Relaxed structures: Ba8Pd3P

One point defect at a time was put into Ba8Pd3P: Pd vacancy; P-on-Pd antisite. The perfect cell has 24 atoms. Its lattice was held, and the atoms relaxed.

A neutral Pd vacancy in Ba8Pd3P (R-3m), 24-atom cell, relaxed in r2SCAN:
{"group": "C2/m", "cell": {"a": 16.139, "b": 9.318, "c": 16.201, "beta": 109.39}, "sites": [["Ba", "4i", 0.128, 0, 0.3886], ["Ba", "4i", 0.1288, 0.5, 0.8879], ["Ba", "4i", 0.1291, 0.5, 0.3855], ["Ba", "4i", 0.1329, 0, 0.8824], ["Ba", "8j", 0.1198, 0.2475, 0.6101], ["Ba", "8j", 0.1236, 0.2605, 0.1142], ["P", "2b", 0, 0.5, 0], ["P", "2c", 0, 0, 0.5], ["Pd", "2d", 0, 0.5, 0.5], ["Pd", "4e", 0.25, 0.25, 0], ["Pd", "4f", 0.25, 0.25, 0.5]]}

A neutral Pd vacancy in Ba8Pd3P (R-3m), 24-atom cell, relaxed in PBEsol:
{"group": "C2/m", "cell": {"a": 15.856, "b": 9.155, "c": 15.582, "beta": 109.83}, "sites": [["Ba", "4i", 0.1283, 0, 0.8833], ["Ba", "4i", 0.1284, 0.5, 0.8875], ["Ba", "4i", 0.1286, 0, 0.3861], ["Ba", "4i", 0.1329, 0.5, 0.3809], ["Ba", "8j", 0.1207, 0.2517, 0.1117], ["Ba", "8j", 0.1241, 0.2406, 0.6154], ["P", "2b", 0, 0.5, 0], ["P", "2c", 0, 0, 0.5], ["Pd", "2a", 0, 0, 0], ["Pd", "4e", 0.25, 0.25, 0], ["Pd", "4f", 0.25, 0.25, 0.5]]}

A neutral P-on-Pd antisite in Ba8Pd3P (R-3m), 24-atom cell, relaxed in r2SCAN:
{"group": "C2/m", "cell": {"a": 16.139, "b": 9.318, "c": 16.201, "beta": 109.39}, "sites": [["Ba", "4i", 0.1253, 0.5, 0.8868], ["Ba", "4i", 0.1261, 0, 0.8878], ["Ba", "4i", 0.1282, 0.5, 0.3861], ["Ba", "4i", 0.1294, 0, 0.391], ["Ba", "8j", 0.1192, 0.2478, 0.6104], ["Ba", "8j", 0.1208, 0.2499, 0.1108], ["P", "2a", 0, 0, 0], ["P", "2b", 0, 0.5, 0], ["P", "2c", 0, 0, 0.5], ["Pd", "2d", 0, 0.5, 0.5], ["Pd", "4e", 0.25, 0.25, 0], ["Pd", "4f", 0.25, 0.25, 0.5]]}

A neutral P-on-Pd antisite in Ba8Pd3P (R-3m), 24-atom cell, relaxed in PBEsol:
{"group": "C2/m", "cell": {"a": 15.856, "b": 9.155, "c": 15.582, "beta": 109.83}, "sites": [["Ba", "4i", 0.1251, 0, 0.3849], ["Ba", "4i", 0.1261, 0.5, 0.386], ["Ba", "4i", 0.1275, 0, 0.8841], ["Ba", "4i", 0.1296, 0.5, 0.8895], ["Ba", "8j", 0.1201, 0.2512, 0.1118], ["Ba", "8j", 0.123, 0.25, 0.6132], ["P", "2b", 0, 0.5, 0], ["P", "2c", 0, 0, 0.5], ["P", "2d", 0, 0.5, 0.5], ["Pd", "2a", 0, 0, 0], ["Pd", "4e", 0.25, 0.25, 0], ["Pd", "4f", 0.25, 0.25, 0.5]]}
